Relaxed structures: Ta2AsP

A uniaxial stress strained Ta2AsP along [010]. Positive strain is tensile. Indices refer to the conventional cell of the ordered crystal (Imm2). On the tetragonal axes of the simpler crystal in which P and As aren't told apart, [010] is of the type <100>. The atoms and the rest of the lattice relaxed, so that the only stress is the imposed one.

Ta2AsP (Imm2), -0.5% uniaxial strain along [010], relaxed in PBE (GPAW):
{"group": "Imm2", "cell": {"a": 3.387, "b": 3.403, "c": 11.621}, "sites": [["As", "2a", 0, 0, 0.8338], ["P", "2b", 0, 0.5, 0.5833], ["Ta", "2a", 0, 0, 0.2454], ["Ta", "2b", 0, 0.5, 0.0055]]}

Ta2AsP (Imm2), +0.5% uniaxial strain along [010], relaxed in PBE (GPAW):
{"group": "Imm2", "cell": {"a": 3.375, "b": 3.438, "c": 11.578}, "sites": [["As", "2a", 0, 0, 0.8337], ["P", "2b", 0, 0.5, 0.583], ["Ta", "2a", 0, 0, 0.2459], ["Ta", "2b", 0, 0.5, 0.0054]]}

Ta2AsP (Imm2), +1% uniaxial strain along [010], relaxed in PBE (GPAW):
{"group": "Imm2", "cell": {"a": 3.369, "b": 3.455, "c": 11.557}, "sites": [["As", "2a", 0, 0, 0.8337], ["P", "2b", 0, 0.5, 0.5828], ["Ta", "2a", 0, 0, 0.2461], ["Ta", "2b", 0, 0.5, 0.0053]]}

Ta2AsP (Imm2), +1% uniaxial strain along [010], other dimensions held, relaxed in PBE (GPAW):
{"group": "Imm2", "cell": {"a": 3.381, "b": 3.455, "c": 11.599}, "sites": [["As", "2a", 0, 0, 0.8337], ["P", "2b", 0, 0.5, 0.583], ["Ta", "2a", 0, 0, 0.246], ["Ta", "2b", 0, 0.5, 0.0053]]}
